Relaxed structures: Sb2S3

In Sb2S3, one S atom in 18 (3-fold site) was replaced by P or Br. All runs used one cell of 30 atoms, in which the atoms and the lattice relaxed.

P substituting for S (3-fold site) in Sb2S3 (C2/m), 1 in 18, relaxed in PBE+D3(BJ) (VASP):
30
Lattice="-0.8095 0 8.6863 7.0369 5.6925 0.0612 -7.0369 5.6925 -0.0612" pbc="T T T"
S -2.042 5.693 0.047
S -2.013 1.868 0.097
S -2.013 9.517 0.097
Sb -3.902 5.693 1.699
Sb -0.447 3.792 1.783
Sb 3.159 3.795 1.794
Sb 6.571 5.693 1.768
Sb -0.447 7.593 1.783
Sb 3.159 7.59 1.794
S 0.608 1.897 3.097
S -2.59 3.808 3.106
S 0.607 5.693 3.102
S -2.59 7.577 3.106
S 0.608 9.488 3.097
S 4.471 5.693 3.177
P -5.252 5.693 5.376
S -1.419 1.907 5.588
S 1.759 3.811 5.634
S -1.409 5.693 5.603
S 1.759 7.574 5.634
S -1.419 9.478 5.588
Sb -4.017 3.87 6.795
Sb -7.359 5.693 6.809
Sb -4.017 7.515 6.795
Sb -0.406 3.782 6.948
Sb -0.406 7.603 6.948
Sb 3.119 5.693 7.035
S 1.265 1.909 8.656
S 1.255 5.693 8.684
S 1.265 9.476 8.656

Br substituting for S (3-fold site) in Sb2S3 (C2/m), 1 in 18, spin-polarized, relaxed in PBE+D3(BJ) (VASP):
30
Lattice="-0.822 0 8.7416 7.2032 5.7033 0.0687 -7.2032 5.7033 -0.0687" pbc="T T T"
S -2.122 5.703 0.039
S -2.175 1.876 0.051
S -2.175 9.531 0.051
Sb -0.488 3.806 1.735
Sb -3.99 5.703 1.702
Sb -0.488 7.6 1.735
Sb 3.167 3.799 1.825
Sb 6.692 5.703 1.814
Sb 3.167 7.608 1.825
S 0.553 1.894 3.042
S 0.553 9.513 3.042
S -2.657 3.791 3.053
S 0.567 5.703 3.051
S -2.657 7.615 3.053
S 4.428 5.703 3.152
Br -5.11 5.703 5.279
S -1.448 1.906 5.727
S 1.861 3.793 5.672
S -1.355 5.703 5.691
S 1.861 7.613 5.672
S -1.448 9.5 5.727
Sb -3.923 3.686 7.045
Sb -0.316 3.802 6.993
Sb 3.132 5.703 6.996
Sb -0.316 7.605 6.993
Sb -3.923 7.72 7.045
Sb -7.676 5.703 7.06
S 1.321 1.857 8.667
S 1.313 5.703 8.719
S 1.321 9.55 8.667
